Relaxed structures: LaTe

The crystal structure of LaTe was changed from rocksalt to Pm-3m or wurtzite. The composition was held, and the atoms and the lattice relaxed within each structure's symmetry.

LaTe (Pm-3m), relaxed in r2SCAN (VASP):
{"group": "Pm-3m", "cell": {"a": 3.944}, "sites": [["La", "1a", 0, 0, 0], ["Te", "1b", 0.5, 0.5, 0.5]]}

LaTe (Pm-3m), relaxed in PBEsol (VASP):
{"group": "Pm-3m", "cell": {"a": 3.872}, "sites": [["La", "1a", 0, 0, 0], ["Te", "1b", 0.5, 0.5, 0.5]]}

LaTe (Pm-3m), relaxed in LDA (CP2K):
{"group": "Pm-3m", "cell": {"a": 3.873}, "sites": [["La", "1a", 0, 0, 0], ["Te", "1b", 0.5, 0.5, 0.5]]}

LaTe (P63mc), unstable to distortion according to a learned potential, relaxed in r2SCAN (VASP):
{"group": "P6_3mc", "cell": {"a": 4.655, "c": 9.521}, "sites": [["La", "2b", "1/3", "2/3", 0.0251], ["Te", "2b", "1/3", "2/3", 0.3509]]}

LaTe (P63mc), unstable to distortion according to a learned potential, relaxed in PBEsol (VASP) (doubtful: it relaxed to a cell whose proportions differ from the given one's by over 8%):
{"group": "P6_3mc", "cell": {"a": 4.407, "c": 9.74}, "sites": [["La", "2b", "1/3", "2/3", 0.0313], ["Te", "2b", "1/3", "2/3", 0.3447]]}

LaTe (P63mc), unstable to distortion according to a learned potential, relaxed in LDA (Quantum ESPRESSO) (doubtful: it relaxed to a cell whose proportions differ from the given one's by over 8%):
{"group": "P6_3mc", "cell": {"a": 4.356, "c": 9.698}, "sites": [["La", "2b", "1/3", "2/3", 0.0316], ["Te", "2b", "1/3", "2/3", 0.3444]]}
